Computed properties of SrPdZn3 (I4mm)

This crystal was built from SrPdAl3 (I4mm) by replacing Al by Zn.

We optimised the atoms and lattice with plane-wave r2SCAN in our DFT code, keeping the symmetry. For comparison we relaxed it with the hybrid HSE06 (our DFT code).

Computing times, on virtual CPUs of a shared AMD EPYC server
Method | k-points | One run
r2SCAN (our DFT code) | 9×9×9 | 58 s on 1 CPU
r2SCAN+rVV10 (our DFT code) | 9×9×9 | 37 s on 1 CPU
HSE06 (our DFT code) | 7×7×7 | 68 s on 4 CPUs
One run is the wall time to compute the 5-atom cell from scratch, at fixed geometry with those k-points, plus any analysis of its bands, orbitals and charges, which differs between methods.

The plasma energy is the unscreened one, from the bands' slopes on the Fermi surface, which was sampled on a fine grid of its own, and not on the k-mesh. It is not the plasmon's energy, which is shifted by transitions between bands. Among metals that have been measured, Drude fits to optical data mostly come within 10% of such values for simple and noble metals. They are up to about 40% lower for transition metals and their compounds, and lower still for strongly correlated ones. The mean over directions is a root mean square. The product ρλ of resistivity and mean free path follows from the Fermi surface alone, which was sampled on a fine grid of its own, and not on the k-mesh. It assumes one mean free path λ for all electrons, and gives neither ρ nor λ by itself. The smaller it is, the less resistivity a thin film's or wire's surfaces add. As a guide to real films it is rough: among metals that have been measured, fits to resistivity against thickness match it for some, and are larger for most, at times tenfold. The mean over directions is a harmonic one, and can be far from the value in any one direction: here the values in the basal plane and along c differ by a factor of up to 1.8. HSE06 tends to make a metal's bands too wide and its moments too large, so a GGA is often nearer to measurement.

data_SrPdZn3
_symmetry_space_group_name_H-M 'I4mm'
_symmetry_Int_Tables_number 107
_cell_length_a 4.339
_cell_length_b 4.339
_cell_length_c 10.629
_cell_angle_alpha 90
_cell_angle_beta 90
_cell_angle_gamma 90
loop_
_atom_site_label
_atom_site_fract_x
_atom_site_fract_y
_atom_site_fract_z
Zn1 0 0 0.384
Zn2 0 0.5 0.2521
Sr1 0 0 0.0058
Pd1 0 0 0.6225

Method | Formation energy (eV/atom) | Volume per atom (Å³) | Drude plasma energy (mean over directions), in eV | Resistivity times mean free path, ρλ (mean over directions), in 10⁻¹⁶ Ω m²
r2SCAN | −0.400 | 20.01 | 5.78 | 12.4
HSE06 | −0.417 | 20.78 | n/a | n/a

It has no band gap in r2SCAN. It has none in HSE06 either.

At 0 K, PBEsol in the program VASP finds no imaginary vibration at the zone centre.